Tetragonal TiNb2Ga from first principles

TiNb2Ga was derived from TiNb2Sn (P42/mmc) by replacing Sn by Ga.

Our DFT code relaxed the cell in r2SCAN, with our DFT code's soft PAW datasets, plane waves to 500 eV, Gaussian smearing of 0.1 eV. A copy was also relaxed with the hybrid HSE06 (our DFT code), PBEsol (our DFT code) and the machine-learned potential MACE-MPA-0.

Computing times, on virtual CPUs of a shared AMD EPYC server
Method | k-points | One run
r2SCAN (our DFT code) | 7×7×7 | 35 s on 1 CPU
r2SCAN (GPAW) | 7×7×7 | not given
PBEsol (our DFT code) | 7×7×7 | 24 s on 1 CPU
r2SCAN+D3(BJ)-ATM+SOC (our DFT code) | 7×7×7 | 79 s on 1 CPU
HSE06 (our DFT code) | 6×6×6 | 51 s on 4 CPUs
HSEsol (our DFT code) | 6×6×6 | 47 s on 4 CPUs
MACE-MPA-0 | n/a | under 1 s on 1 CPU
One run is the wall time to compute the 8-atom cell from scratch, at fixed geometry with those k-points, plus any analysis of its bands, orbitals and charges, which differs between methods.

HSE06 tends to make a metal's bands too wide and its moments too large, so a GGA is often nearer to measurement. The density of states is a broadened average over interpolated bands, and can be 20% or more from the value at the Fermi level itself.

{"space_group": "P42/mmc (No. 131)", "abc_angstrom": [5.098, 5.098, 5.196], "angles": [90, 90, 90], "sites": [["Ti", "2e", 0, 0, 0.25], ["Nb", "4k", 0.5, 0.2456, 0], ["Ga", "2c", 0, 0.5, 0]]}

Formation energy (eV/atom): r2SCAN gives −0.272, HSE06 gives −0.267, PBEsol gives −0.257, MACE-MPA-0 gives −0.247
Volume per atom (Å³): r2SCAN gives 16.88, HSE06 gives 16.72, PBEsol gives 16.46, MACE-MPA-0 gives 17.08
Bulk modulus (GPa): MACE-MPA-0 gives 127
Density of states at E_F (states/eV per atom): r2SCAN gives 1.25, HSE06 gives 0.87, PBEsol gives 1.34

It has no band gap in r2SCAN, and the states at the Fermi level are mainly Nb d and Ti d. It has none in HSE06 or HSEsol either.

At 0 K, PBEsol finds it unstable, with imaginary vibration at the zone centre (down to 52i cm⁻¹).